Relaxed structures: BeHg2Te3

One point defect at a time was put into BeHg2Te3: Te vacancy (site 6 of 6); Hg vacancy (site 1 of 4). The perfect cell has 36 atoms. Its lattice was held, and the atoms relaxed.

BeHg2Te3 (P3m1), relaxed in r2SCAN:
{"group": "P3m1", "cell": {"a": 4.423, "c": 22.039}, "sites": [["Be", "1a", 0, 0, 0.4892], ["Be", "1b", "1/3", "2/3", 0.3463], ["Hg", "1a", 0, 0, 0.0085], ["Hg", "1b", "1/3", "2/3", 0.8294], ["Hg", "1c", "2/3", "1/3", 0.1878], ["Hg", "1c", "2/3", "1/3", 0.6506], ["Te", "1a", 0, 0, 0.135], ["Te", "1a", 0, 0, 0.5985], ["Te", "1b", "1/3", "2/3", 0.4569], ["Te", "1b", "1/3", "2/3", 0.9559], ["Te", "1c", "2/3", "1/3", 0.315], ["Te", "1c", "2/3", "1/3", 0.7768]]}

BeHg2Te3 (P3m1), relaxed in PBEsol:
{"group": "P3m1", "cell": {"a": 4.383, "c": 21.828}, "sites": [["Be", "1a", 0, 0, 0.4883], ["Be", "1b", "1/3", "2/3", 0.346], ["Hg", "1a", 0, 0, 0.0087], ["Hg", "1b", "1/3", "2/3", 0.8292], ["Hg", "1c", "2/3", "1/3", 0.1884], ["Hg", "1c", "2/3", "1/3", 0.6501], ["Te", "1a", 0, 0, 0.1354], ["Te", "1a", 0, 0, 0.5982], ["Te", "1b", "1/3", "2/3", 0.4572], ["Te", "1b", "1/3", "2/3", 0.956], ["Te", "1c", "2/3", "1/3", 0.3159], ["Te", "1c", "2/3", "1/3", 0.7767]]}

A neutral Te vacancy (site 6 of 6) in BeHg2Te3 (P3m1), 36-atom cell, spin-polarized, relaxed in r2SCAN:
{"group": "P31m", "cell": {"a": 7.661, "c": 22.039}, "sites": [["Be", "1a", 0, 0, 0.3458], ["Be", "2b", "1/3", "2/3", 0.3459], ["Be", "3c", 0, 0.3351, 0.4895], ["Hg", "1a", 0, 0, 0.9563], ["Hg", "2b", "1/3", "2/3", 0.7839], ["Hg", "3c", 0, 0.3999, 0.0098], ["Hg", "3c", 0, 0.6477, 0.1873], ["Hg", "3c", 0, 0.6738, 0.6529], ["Te", "1a", 0, 0, 0.4559], ["Te", "2b", "1/3", "2/3", 0.4555], ["Te", "2b", "1/3", "2/3", 0.9419], ["Te", "3c", 0, 0.3211, 0.1319], ["Te", "3c", 0, 0.3388, 0.5978], ["Te", "3c", 0, 0.6667, 0.3133], ["Te", "3c", 0, 0.7154, 0.778]]}

A neutral Te vacancy (site 6 of 6) in BeHg2Te3 (P3m1), 36-atom cell, spin-polarized, relaxed in PBEsol:
{"group": "P31m", "cell": {"a": 7.591, "c": 21.828}, "sites": [["Be", "1a", 0, 0, 0.345], ["Be", "2b", "1/3", "2/3", 0.3448], ["Be", "3c", 0, 0.3352, 0.4883], ["Hg", "1a", 0, 0, 0.9711], ["Hg", "2b", "1/3", "2/3", 0.7885], ["Hg", "3c", 0, 0.3936, 0.0079], ["Hg", "3c", 0, 0.6554, 0.1863], ["Hg", "3c", 0, 0.67, 0.6523], ["Te", "1a", 0, 0, 0.4562], ["Te", "2b", "1/3", "2/3", 0.4555], ["Te", "2b", "1/3", "2/3", 0.9393], ["Te", "3c", 0, 0.3257, 0.1314], ["Te", "3c", 0, 0.3371, 0.5978], ["Te", "3c", 0, 0.6668, 0.3135], ["Te", "3c", 0, 0.721, 0.7778]]}

A neutral Hg vacancy (site 1 of 4) in BeHg2Te3 (P3m1), 36-atom cell, spin-polarized, relaxed in r2SCAN:
{"group": "P31m", "cell": {"a": 7.661, "c": 22.039}, "sites": [["Be", "1a", 0, 0, 0.4897], ["Be", "2b", "1/3", "2/3", 0.4891], ["Be", "3c", 0, 0.6676, 0.3443], ["Hg", "2b", "1/3", "2/3", 0.9952], ["Hg", "3c", 0, 0.32, 0.1832], ["Hg", "3c", 0, 0.335, 0.6543], ["Hg", "3c", 0, 0.6568, 0.8391], ["Te", "1a", 0, 0, 0.123], ["Te", "1a", 0, 0, 0.6005], ["Te", "2b", "1/3", "2/3", 0.1309], ["Te", "2b", "1/3", "2/3", 0.5996], ["Te", "3c", 0, 0.3299, 0.7807], ["Te", "3c", 0, 0.3332, 0.3124], ["Te", "3c", 0, 0.6667, 0.4564], ["Te", "3c", 0, 0.711, 0.9625]]}

A neutral Hg vacancy (site 1 of 4) in BeHg2Te3 (P3m1), 36-atom cell, spin-polarized, relaxed in PBEsol:
{"group": "P31m", "cell": {"a": 7.591, "c": 21.828}, "sites": [["Be", "1a", 0, 0, 0.4891], ["Be", "2b", "1/3", "2/3", 0.4884], ["Be", "3c", 0, 0.6674, 0.3436], ["Hg", "2b", "1/3", "2/3", 0.9954], ["Hg", "3c", 0, 0.3195, 0.1826], ["Hg", "3c", 0, 0.335, 0.6545], ["Hg", "3c", 0, 0.6616, 0.8396], ["Te", "1a", 0, 0, 0.1211], ["Te", "1a", 0, 0, 0.6006], ["Te", "2b", "1/3", "2/3", 0.1308], ["Te", "2b", "1/3", "2/3", 0.5995], ["Te", "3c", 0, 0.3324, 0.7814], ["Te", "3c", 0, 0.333, 0.3123], ["Te", "3c", 0, 0.6667, 0.4563], ["Te", "3c", 0, 0.7166, 0.9638]]}
